Relaxed structures: MgZnO2

In MgZnO2, one Zn atom in 9 (site 2 of 3) was replaced by Al, Cu or Ga. All runs used one cell of 36 atoms, in which the atoms and the lattice relaxed.

MgZnO2 (Cm), relaxed in PBEsol (VASP):
{"group": "Cm", "cell": {"a": 11.715, "b": 3.269, "c": 7.656, "beta": 103.98}, "sites": [["Mg", "2a", 0.2205, 0, 0.4483], ["Mg", "2a", 0.2761, 0, 0.0573], ["Mg", "2a", 0.3904, 0.5, 0.7809], ["O", "2a", 0.0173, 0, 0.65], ["O", "2a", 0.0722, 0, 0.2599], ["O", "2a", 0.1839, 0.5, 0.9839], ["O", "2a", 0.241, 0.5, 0.5948], ["O", "2a", 0.3476, 0, 0.3181], ["O", "2a", 0.4027, 0, 0.927], ["Zn", "2a", 0.0531, 0.5, 0.1089], ["Zn", "2a", 0.1128, 0.5, 0.7221], ["Zn", "2a", 0.443, 0.5, 0.3881]]}

Al substituting for Zn (site 2 of 3) in MgZnO2 (Cm), 1 in 9, relaxed in PBEsol (VASP):
36
Lattice="-5.8672 4.8985 -0.0228 5.8672 4.8985 0.0228 1.9005 0 -7.4253" pbc="T T T"
Mg 5.026 3.265 -6.986
Mg -0.804 4.899 -7.032
Mg 5.026 6.532 -6.986
Zn 2.311 1.631 -6.61
Zn 2.33 4.899 -6.621
Zn 2.311 8.166 -6.61
O 2.266 3.257 -5.489
O 2.266 6.54 -5.489
O -3.782 4.899 -5.404
O -0.516 4.899 -5.086
O -0.423 1.478 -5.031
O -0.423 8.319 -5.031
Zn 0.509 3.278 -4.548
Al 6.357 4.899 -4.511
Zn 0.509 6.519 -4.548
Mg 3.636 3.272 -4.08
Mg -2.236 4.899 -4.112
Mg 3.636 6.525 -4.08
O -2.263 3.266 -3.029
O 3.609 4.899 -2.998
O -2.263 6.531 -3.029
O -5.054 4.899 -2.778
O 0.866 3.254 -2.605
O 0.866 6.543 -2.605
Zn 1.861 1.638 -2.062
Zn 1.851 4.899 -2.061
Zn 1.861 8.159 -2.062
Mg -0.86 3.264 -1.636
Mg 4.988 4.899 -1.604
Mg -0.86 6.533 -1.636
O -0.989 4.899 -0.557
O -1.008 1.628 -0.54
O -1.008 8.169 -0.54
O -3.691 3.282 -0.122
O 2.2 4.899 -0.112
O -3.691 6.515 -0.122

Cu substituting for Zn (site 2 of 3) in MgZnO2 (Cm), 1 in 9, spin-polarized, relaxed in PBEsol (VASP):
36
Lattice="-5.8462 4.8974 -0.042 5.8462 4.8974 0.042 1.8694 0 -7.4303" pbc="T T T"
Mg 4.994 3.272 -6.987
Mg -0.86 4.897 -7.018
Mg 4.994 6.523 -6.987
Zn 2.277 1.634 -6.613
Zn 2.283 4.897 -6.617
Zn 2.277 8.161 -6.613
O 2.226 3.267 -5.49
O -3.643 4.897 -5.529
O 2.226 6.528 -5.49
O -0.506 1.641 -5.097
O -0.522 4.897 -5.074
O -0.506 8.154 -5.097
Zn 0.469 3.263 -4.549
Cu 6.308 4.897 -4.513
Zn 0.469 6.532 -4.549
Mg 3.611 3.268 -4.083
Mg -2.264 4.897 -4.108
Mg 3.611 6.527 -4.083
O -2.263 3.258 -3.03
O 3.587 4.897 -2.991
O -2.263 6.537 -3.03
O 0.862 3.266 -2.605
O -4.954 4.897 -2.629
O 0.862 6.529 -2.605
Zn 1.843 4.897 -2.058
Zn 1.843 1.636 -2.046
Zn 1.843 8.159 -2.046
Mg -0.869 3.266 -1.639
Mg 4.993 4.897 -1.607
Mg -0.869 6.529 -1.639
O -0.993 1.631 -0.556
O -0.993 8.164 -0.556
O -1.002 4.897 -0.549
O -3.668 3.262 -0.138
O 2.176 4.897 -0.113
O -3.668 6.533 -0.138

Ga substituting for Zn (site 2 of 3) in MgZnO2 (Cm), 1 in 9, relaxed in PBEsol (VASP):
36
Lattice="-5.8805 4.9105 -0.0238 5.8805 4.9105 0.0238 1.9036 0 -7.4397" pbc="T T T"
Mg 5.035 3.269 -7.011
Mg -0.811 4.911 -7.044
Mg 5.035 6.552 -7.011
Zn 2.321 1.648 -6.634
Zn 2.335 4.911 -6.637
Zn 2.321 8.173 -6.634
O 2.264 3.271 -5.503
O -3.723 4.911 -5.459
O 2.264 6.55 -5.503
O -0.462 1.553 -5.057
O -0.513 4.911 -5.096
O -0.462 8.268 -5.057
Zn 0.511 3.296 -4.556
Zn 0.511 6.525 -4.556
Ga 6.368 4.911 -4.518
Mg 3.628 3.274 -4.084
Mg -2.227 4.911 -4.114
Mg 3.628 6.547 -4.084
O -2.271 3.276 -3.029
O 3.616 4.911 -3.005
O -2.271 6.545 -3.029
O -5.048 4.911 -2.704
O 0.87 3.268 -2.609
O 0.87 6.553 -2.609
Zn 1.868 1.65 -2.059
Zn 1.855 4.911 -2.065
Zn 1.868 8.171 -2.059
Mg -0.862 3.274 -1.64
Mg 4.987 4.911 -1.596
Mg -0.862 6.548 -1.64
O -0.992 4.911 -0.557
O -1.011 1.638 -0.542
O -1.011 8.183 -0.542
O -3.694 3.288 -0.126
O 2.208 4.911 -0.113
O -3.694 6.533 -0.126
